Relaxed structures: MoSiC2

One point defect at a time was put into MoSiC2: Si vacancy; C-on-Mo antisite; Si interstitial. The perfect cell has 28 atoms. Its lattice was held, and the atoms relaxed.

A neutral Si vacancy in MoSiC2 (R3m), 28-atom cell, relaxed in r2SCAN (VASP):
{"group": "R3", "cell": {"a": 8.217, "c": 16.692}, "sites": [["C", "3a", 0, 0, 0.2267], ["C", "3a", 0, 0, 0.7233], ["C", "9b", 0.0423, 0.8056, 0.8884], ["C", "9b", 0.0685, 0.5923, 0.0381], ["C", "9b", 0.1163, 0.3967, 0.209], ["C", "9b", 0.1383, 0.4333, 0.7023], ["Mo", "3a", 0, 0, 0.0959], ["Mo", "9b", 0.0628, 0.812, 0.7595], ["Mo", "9b", 0.1664, 0.4415, 0.0977], ["Si", "9b", 0.0474, 0.8074, 0.2557], ["Si", "9b", 0.1419, 0.4318, 0.5881]]}

A neutral Si vacancy in MoSiC2 (R3m), 28-atom cell, relaxed in PBEsol (VASP):
{"group": "R3", "cell": {"a": 8.178, "c": 16.657}, "sites": [["C", "3a", 0, 0, 0.2774], ["C", "3a", 0, 0, 0.7738], ["C", "9b", 0.0381, 0.232, 0.9642], ["C", "9b", 0.0526, 0.2676, 0.4581], ["C", "9b", 0.1397, 0.7098, 0.7787], ["C", "9b", 0.1421, 0.7393, 0.295], ["Mo", "3a", 0, 0, 0.9026], ["Mo", "9b", 0.059, 0.2285, 0.5702], ["Mo", "9b", 0.1459, 0.7297, 0.906], ["Si", "9b", 0.0447, 0.2358, 0.0784], ["Si", "9b", 0.1404, 0.7142, 0.4108]]}

A neutral C-on-Mo antisite in MoSiC2 (R3m), 28-atom cell, relaxed in r2SCAN (VASP):
{"group": "R3", "cell": {"a": 8.217, "c": 16.692}, "sites": [["C", "3a", 0, 0, 0.1873], ["C", "3a", 0, 0, 0.3725], ["C", "3a", 0, 0, 0.847], ["C", "9b", 0.032, 0.7982, 0.5187], ["C", "9b", 0.0484, 0.8085, 0.0304], ["C", "9b", 0.1422, 0.4268, 0.366], ["C", "9b", 0.1781, 0.4737, 0.852], ["Mo", "9b", 0.0632, 0.8205, 0.9033], ["Mo", "9b", 0.1157, 0.419, 0.2377], ["Si", "3a", 0, 0, 0.731], ["Si", "9b", 0.0453, 0.8121, 0.4003], ["Si", "9b", 0.1445, 0.4297, 0.7292]]}

A neutral Si interstitial in MoSiC2 (R3m), 28-atom cell, relaxed in r2SCAN (VASP):
{"group": "R3", "cell": {"a": 8.217, "c": 16.692}, "sites": [["C", "3a", 0, 0, 0.1454], ["C", "3a", 0, 0, 0.6675], ["C", "9b", 0.0459, 0.814, 0.3241], ["C", "9b", 0.0678, 0.8251, 0.8023], ["C", "9b", 0.1414, 0.4206, 0.1378], ["C", "9b", 0.1416, 0.4373, 0.6589], ["Mo", "3a", 0, 0, 0.538], ["Mo", "9b", 0.0452, 0.7927, 0.1955], ["Mo", "9b", 0.1483, 0.3954, 0.5361], ["Si", "3a", 0, 0, 0.0309], ["Si", "3a", 0, 0, 0.7783], ["Si", "9b", 0.0514, 0.7982, 0.68], ["Si", "9b", 0.1445, 0.4308, 0.0256]]}

A neutral Si interstitial in MoSiC2 (R3m), 28-atom cell, relaxed in PBEsol (VASP):
{"group": "R3", "cell": {"a": 8.178, "c": 16.657}, "sites": [["C", "3a", 0, 0, 0.3343], ["C", "3a", 0, 0, 0.8543], ["C", "9b", 0.0368, 0.2289, 0.008], ["C", "9b", 0.0531, 0.2445, 0.528], ["C", "9b", 0.1475, 0.7125, 0.3431], ["C", "9b", 0.1577, 0.7347, 0.8643], ["Mo", "3a", 0, 0, 0.4634], ["Mo", "9b", 0.0665, 0.4812, 0.7972], ["Mo", "9b", 0.1283, 0.7115, 0.4705], ["Si", "3a", 0, 0, 0.2231], ["Si", "3a", 0, 0, 0.9689], ["Si", "9b", 0.0469, 0.2356, 0.6409], ["Si", "9b", 0.1309, 0.7186, 0.9865]]}
